Relaxed structures: NiAl4

In NiAl4, every Ni atom was replaced by Co or Pt. Each began in the structure of NiAl4, and the atoms and the lattice relaxed within its symmetry.

NiAl4 (R-3m), relaxed in LDA (VASP):
{"group": "R-3m", "cell": {"a": 2.785, "c": 31.929}, "sites": [["Al", "6c", 0, 0, 0.203], ["Al", "6c", 0, 0, 0.3903], ["Ni", "3a", 0, 0, 0]]}

NiAl4 (R-3m), relaxed in r2SCAN-L (VASP):
{"group": "R-3m", "cell": {"a": 2.782, "c": 32.092}, "sites": [["Al", "6c", 0, 0, 0.2026], ["Al", "6c", 0, 0, 0.3915], ["Ni", "3a", 0, 0, 0]]}

NiAl4 (R-3m), relaxed in HSE06 (our DFT code):
{"group": "R-3m", "cell": {"a": 2.844, "c": 31.497}, "sites": [["Al", "6c", 0, 0, 0.2024], ["Al", "6c", 0, 0, 0.3906], ["Ni", "3a", 0, 0, 0]]}

NiAl4 (R-3m), relaxed in HISS (our DFT code):
{"group": "R-3m", "cell": {"a": 2.836, "c": 31.324}, "sites": [["Al", "6c", 0, 0, 0.2024], ["Al", "6c", 0, 0, 0.3905], ["Ni", "3a", 0, 0, 0]]}

CoAl4 (R-3m), spin-polarized, relaxed in r2SCAN (our DFT code):
{"group": "R-3m", "cell": {"a": 2.784, "c": 32.246}, "sites": [["Al", "6c", 0, 0, 0.2026], ["Al", "6c", 0, 0, 0.3907], ["Co", "3a", 0, 0, 0]]}

CoAl4 (R-3m), spin-polarized, relaxed in PBEsol (our DFT code):
{"group": "R-3m", "cell": {"a": 2.795, "c": 32.088}, "sites": [["Al", "6c", 0, 0, 0.203], ["Al", "6c", 0, 0, 0.3898], ["Co", "3a", 0, 0, 0]]}

CoAl4 (R-3m), spin-polarized, relaxed in LDA (VASP):
{"group": "R-3m", "cell": {"a": 2.78, "c": 31.749}, "sites": [["Al", "6c", 0, 0, 0.2031], ["Al", "6c", 0, 0, 0.3895], ["Co", "3a", 0, 0, 0]]}

PtAl4 (R-3m), relaxed in PBEsol (our DFT code):
{"group": "R-3m", "cell": {"a": 2.896, "c": 32.417}, "sites": [["Al", "6c", 0, 0, 0.2017], ["Al", "6c", 0, 0, 0.395], ["Pt", "3a", 0, 0, 0]]}

PtAl4 (R-3m), relaxed in LDA (VASP):
{"group": "R-3m", "cell": {"a": 2.888, "c": 32.087}, "sites": [["Al", "6c", 0, 0, 0.2016], ["Al", "6c", 0, 0, 0.3951], ["Pt", "3a", 0, 0, 0]]}

PtAl4 (R-3m), relaxed in r2SCAN-L (VASP):
{"group": "R-3m", "cell": {"a": 2.906, "c": 31.986}, "sites": [["Al", "6c", 0, 0, 0.2012], ["Al", "6c", 0, 0, 0.3961], ["Pt", "3a", 0, 0, 0]]}

PtAl4 (R-3m), relaxed in HSE06 (our DFT code):
{"group": "R-3m", "cell": {"a": 2.931, "c": 31.977}, "sites": [["Al", "6c", 0, 0, 0.2014], ["Al", "6c", 0, 0, 0.3949], ["Pt", "3a", 0, 0, 0]]}

PtAl4 (R-3m), relaxed in HISS (our DFT code):
{"group": "R-3m", "cell": {"a": 2.92, "c": 31.904}, "sites": [["Al", "6c", 0, 0, 0.2014], ["Al", "6c", 0, 0, 0.3949], ["Pt", "3a", 0, 0, 0]]}

PtAl4 (R-3m), held on the lattice of NiAl4, relaxed in r2SCAN (our DFT code):
{"group": "R-3m", "cell": {"a": 2.789, "c": 32.225}, "sites": [["Al", "6c", 0, 0, 0.2013], ["Al", "6c", 0, 0, 0.3963], ["Pt", "3a", 0, 0, 0]]}

PtAl4 (R-3m), held on the lattice of NiAl4, relaxed in PBEsol (our DFT code):
{"group": "R-3m", "cell": {"a": 2.8, "c": 32.23}, "sites": [["Al", "6c", 0, 0, 0.2014], ["Al", "6c", 0, 0, 0.396], ["Pt", "3a", 0, 0, 0]]}

PtAl4 (R-3m), held on the lattice of NiAl4, relaxed in LDA (VASP):
{"group": "R-3m", "cell": {"a": 2.785, "c": 31.928}, "sites": [["Al", "6c", 0, 0, 0.2013], ["Al", "6c", 0, 0, 0.3963], ["Pt", "3a", 0, 0, 0]]}

PtAl4 (R-3m), held on the lattice of NiAl4, relaxed in r2SCAN-L (VASP):
{"group": "R-3m", "cell": {"a": 2.782, "c": 32.088}, "sites": [["Al", "6c", 0, 0, 0.201], ["Al", "6c", 0, 0, 0.3971], ["Pt", "3a", 0, 0, 0]]}

PtAl4 (R-3m), held on the lattice of NiAl4, relaxed in HSE06 (our DFT code):
{"group": "R-3m", "cell": {"a": 2.844, "c": 31.513}, "sites": [["Al", "6c", 0, 0, 0.2011], ["Al", "6c", 0, 0, 0.3961], ["Pt", "3a", 0, 0, 0]]}

PtAl4 (R-3m), held on the lattice of NiAl4, relaxed in HISS (our DFT code):
{"group": "R-3m", "cell": {"a": 2.827, "c": 31.495}, "sites": [["Al", "6c", 0, 0, 0.2011], ["Al", "6c", 0, 0, 0.396], ["Pt", "3a", 0, 0, 0]]}
